Crystal record: Bi4Sb4Te11Se (Pm)

Bi4Sb4Te11Se was derived from BiSbTe3 (R-3m; itself made from Bi2Te3 by substitution) by replacing 8.33% of the Te by Se in an ordered pattern.

We optimised the atoms and lattice with plane-wave PBE+D3(BJ) in VASP, keeping the symmetry. We then ran the hybrid HSE06 (VASP) and r2SCAN+D3(BJ) (VASP) on the result.

Computing times, on virtual CPUs of a shared server
Method | k-points | One run
PBE+D3(BJ) (VASP) | 5×3×1 | 5.9 min on 2 CPUs
r2SCAN+D3(BJ) (VASP) | 5×3×1 | 32 min on 2 CPUs
HSE06 (VASP) | 3×2×1 | 8.7 min on 8 CPUs
One run is the wall time to compute the 20-atom cell from scratch, at fixed geometry with those k-points, plus any analysis of its bands, orbitals and charges, which differs between methods.

Spin-orbit coupling is left out of the properties listed below, though the crystal holds Bi and Te.

Property | Method and value
Band gap (eV) | PBE+D3(BJ) gives 0.12, HSE06 gives 0.37, r2SCAN+D3(BJ) gives 0.26
Formation energy (eV/atom) | PBE+D3(BJ) gives −0.184
Volume per atom (Å³) | PBE+D3(BJ) gives 32.08

The PBE+D3(BJ) gap is so narrow that the bands may be crossed or inverted.

Its PBE+D3(BJ) energy of mixing from BiSbTe3 and BiSbSe3 in the C2/m structure is +7 meV/atom.

The crystal is monoclinic (Pm). Its primitive cell in fractional coordinates:
a, b, c = 4.307, 7.461, 20.121 Å; α, β, γ = 97.16°, 90°, 90°
Sb 0 0.6968 0.0943
Sb 0.5 0.1988 0.0935
Sb 0.5 0.8089 0.899
Sb 0 0.2933 0.8996
Se 0.5 0.1069 0.8268
Te 0 0.6061 0.8162
Te 0 0.9993 0.9981
Te 0.5 0.498 0.9947
Te 0 0.9044 0.6951
Te 0.5 0.3925 0.6933
Te 0.5 0.6009 0.3089
Te 0 0.1039 0.3101
Te 0 0.5032 0.5023
Te 0.5 0.9973 0.5008
Te 0 0.3942 0.1794
Te 0.5 0.8931 0.1796
Bi 0 0.799 0.3975
Bi 0.5 0.3011 0.3999
Bi 0.5 0.7028 0.6077
Bi 0 0.1996 0.603